Monoclinic GaAl3P3Sb from first principles

The starting structure is that of AlP (P6_3mc), with 1/4 of the Al replaced by Ga and 1/4 of the P replaced by Sb in one ordered arrangement.

The geometry is from HSE06 (our DFT code, 420 eV cutoff) under symmetry constraints. Values from r2SCAN (our DFT code) and the machine-learned potential PET-OMat-S follow a separate relaxation.

Computing times, on virtual CPUs of a shared AMD EPYC server
Method | k-points | One run
HSE06 (our DFT code) | 6×4×6 | 2.7 min on 2 CPUs
r2SCAN (our DFT code) | 6×4×6 | 68 s on 1 CPU
r2SCAN+D3(BJ) (GPAW) | 6×4×6 | not given
r2SCAN-L (VASP) | 6×4×6 | not given
HISS (our DFT code) | 4×3×4 | 86 s on 1 CPU
PET-OMat-S | n/a | under 1 s on 1 CPU
One run is the wall time to compute the 8-atom cell from scratch, at fixed geometry with those k-points, plus any analysis of its bands, orbitals and charges, which differs between methods. Semilocal runs correct the energies, forces and stresses of HISS (our DFT code) for a coarse k-mesh, and a single run's time leaves them out.

Spin-orbit coupling is left out of the properties listed below, though the crystal holds Sb. The formation energy's elemental references include orthorhombic P.

The crystal is monoclinic (Cm). Its primitive cell in fractional coordinates:
a, b, c = 3.984, 6.893, 7.673 Å; α, β, γ = 63.22°, 105.05°, 90°
Al 0.4876 0.1811 0.9752
Al 0.2617 0.0912 0.5234
Al 0.7505 0.5657 0.501
P 0.443 0.8887 0.8859
P 0.1878 0.4775 0.3756
P 0.9324 0.3999 0.8648
Ga 0.0013 0.6613 0.0026
Sb 0.6858 0.9844 0.3715

At 0 K, HSE06 finds no imaginary vibration at the zone centre.

Property | Method and value
Band gap (eV) | HSE06 gives 1.03, r2SCAN gives 0.66
Formation energy (eV/atom) | HSE06 gives −0.495, r2SCAN gives −0.494, PET-OMat-S gives −0.392
Volume per atom (Å³) | HSE06 gives 22.50, r2SCAN gives 22.52, PET-OMat-S gives 23.03
Bulk modulus (GPa) | PET-OMat-S gives 67

In HSE06 the gap is direct. All-electron LDA in the program FLEUR disagrees on the band gap, giving 0.21 eV. LDA in the program VASP disagrees on the band gap, giving 0.21 eV.